Co2Rh5Pt (I4/mmm)

Co2Rh5Pt was built from Fe2Rh5Pt (I4/mmm) by replacing Fe by Co.

Method
VASP relaxed the cell in PBEsol, with PBE PAW potentials (Co, Rh_pv, Pt), a 500 eV cutoff, Gaussian smearing of 0.1 eV. A copy was also relaxed with the machine-learned potential PET-OMat-S.

Computing times, on virtual CPUs of a shared AMD EPYC server
Method | k-points | One run
PBEsol (VASP) | 9×9×9 | not given
MS-PBEl (VASP) | 9×9×9 | not given
r2SCAN (GPAW) | 9×9×9 | 10 min on 8 CPUs
PET-OMat-S | n/a | under 1 s on 1 CPU
PBEsol+DMFT (w2dynamics) | 10×10×10 | not given
One run is the wall time to compute the 8-atom cell from scratch, at fixed geometry with those k-points, plus any analysis of its bands, orbitals and charges, which differs between methods. DMFT's k-points and times are for primitive cells, which can have fewer atoms, and one run covers its bands and all the iterations of its loop.

The anisotropy is the energy with the spins across an axis, as a mean over such directions, less that with them along it. Here that axis is the crystal's main axis of symmetry. It is the spin-orbit part alone, with no dipolar or shape energy, for a perfectly ordered crystal at 0 K, from the magnetic force theorem on a finer k-mesh than the one listed (in the first method, 17×17×17). In tests on 17 metals, PBEsol gave the measured sign for 16, but came within a factor of two for only 10. Bulk Co2Rh5Pt was computed with parallel spins. At its relaxed geometry under PBEsol, one antiparallel start ends within 15 meV per magnetic atom, so the true order is left open.

Structure
The crystal is tetragonal (I4/mmm). Its primitive cell in extended XYZ format, in Å:
8
Lattice="2.6443 -2.6443 3.7464 -2.6443 2.6443 3.7464 -2.6443 -2.6443 -3.7464" pbc="T T T"
Co 0 -2.644 0
Co -2.644 0 0
Rh 0 0 0
Rh -1.322 -1.322 1.873
Rh 1.322 -1.322 1.873
Rh -1.322 -1.322 -1.873
Rh -1.322 1.322 1.873
Pt 0 0 3.746

Stability
At 0 K, PET-OMat-S finds no imaginary vibration in a supercell of 64 atoms. In PBEsol it is unstable against its elements.

Properties
Method | Formation energy (eV/atom) | Spin moment per atom (μB) | Volume per atom (Å³) | Magnetocrystalline anisotropy (positive for an easy axis), in meV/atom
PBEsol | 0.030 | 0.73 | 13.10 | −0.055
PET-OMat-S | 0.016 | n/a | 13.59 | n/a

It has no band gap in PBEsol, and the states at the Fermi level are mainly Rh d and Co d. Dynamical mean-field theory (PBEsol+DMFT in w2dynamics; U = 7.3 eV and J = 0.88 eV on Co d; U = 4.5 eV and J = 0.67 eV on Rh d) describes the paramagnet at 600 K. Such results depend on U and J. The paramagnet is a metal whose quasiparticles are damped, so its mass enhancement is rough. It has a mass enhancement of 1.8 and unscreened d moments of up to 1.0 μB.